Relaxed structures: Ga3AlO6

One point defect at a time was put into Ga3AlO6: O vacancy (site 1 of 2); Ga vacancy (site 2 of 3). The perfect cell has 40 atoms. Its lattice was held, and the atoms relaxed.

A neutral O vacancy (site 1 of 2) in Ga3AlO6 (R3), 40-atom cell, relaxed in PBEsol (VASP):
39
Lattice="-4.948 2.8567 -4.4475 0 5.7135 4.4475 4.948 2.8567 -4.4475" pbc="T T T"
Ga 0.004 5.746 -6.979
O -1.534 5.758 -5.561
O 0.817 6.996 -5.556
O 0.713 4.331 -5.548
Ga -2.506 4.27 -4.781
Ga 2.482 4.265 -4.79
Ga -0.001 8.56 -4.822
Ga -0.014 5.695 -4.157
O -3.189 2.978 -3.289
O 1.737 2.974 -3.317
O -1.006 4.304 -3.284
O 3.933 4.316 -3.298
O -3.238 5.538 -3.296
O 1.696 5.55 -3.271
O -0.722 7.281 -3.289
O -0.738 9.854 -3.305
O 1.46 8.546 -3.243
Ga -0.01 2.851 -2.496
Ga -2.482 7.114 -2.492
Ga 2.52 7.116 -2.535
Al -2.461 4.283 -1.985
Al 2.459 4.262 -1.991
Al -0.051 8.625 -2.046
O 0.691 1.49 -1.105
O -1.549 2.916 -1.09
O 0.805 4.166 -1.118
O -1.76 5.792 -1.1
O 3.162 5.767 -1.089
O -4.002 7.193 -1.081
O -1.636 8.439 -1.094
O 3.243 8.392 -1.101
Ga 0.172 6.023 -0.648
Ga -0.009 2.933 0.288
Ga -2.453 7.104 0.318
Ga 2.487 7.101 0.34
O -0.721 4.405 1.209
O 1.511 5.717 1.203
O -0.753 6.989 1.169
Al 0.001 5.698 2.392

A neutral Ga vacancy (site 2 of 3) in Ga3AlO6 (R3), 40-atom cell, spin-polarized, relaxed in PBEsol (VASP):
{"group": "R3", "cell": {"a": 9.896, "c": 13.342}, "sites": [["Al", "3a", 0, 0, 0.8521], ["Al", "9b", 0.1671, 0.8304, 0.1842], ["Ga", "3a", 0, 0, 0.1663], ["Ga", "3a", 0, 0, 0.6411], ["Ga", "9b", 0.1667, 0.3364, 0.4773], ["Ga", "9b", 0.1669, 0.8302, 0.6887], ["Ga", "9b", 0.1691, 0.3434, 0.9739], ["O", "9b", 0.0044, 0.8543, 0.7526], ["O", "9b", 0.0052, 0.6573, 0.2527], ["O", "9b", 0.0098, 0.1689, 0.2439], ["O", "9b", 0.0102, 0.1803, 0.5799], ["O", "9b", 0.0151, 0.8314, 0.0893], ["O", "9b", 0.0163, 0.3334, 0.0825], ["O", "9b", 0.1519, 0.6874, 0.0863], ["O", "9b", 0.1721, 0.4912, 0.5836]]}
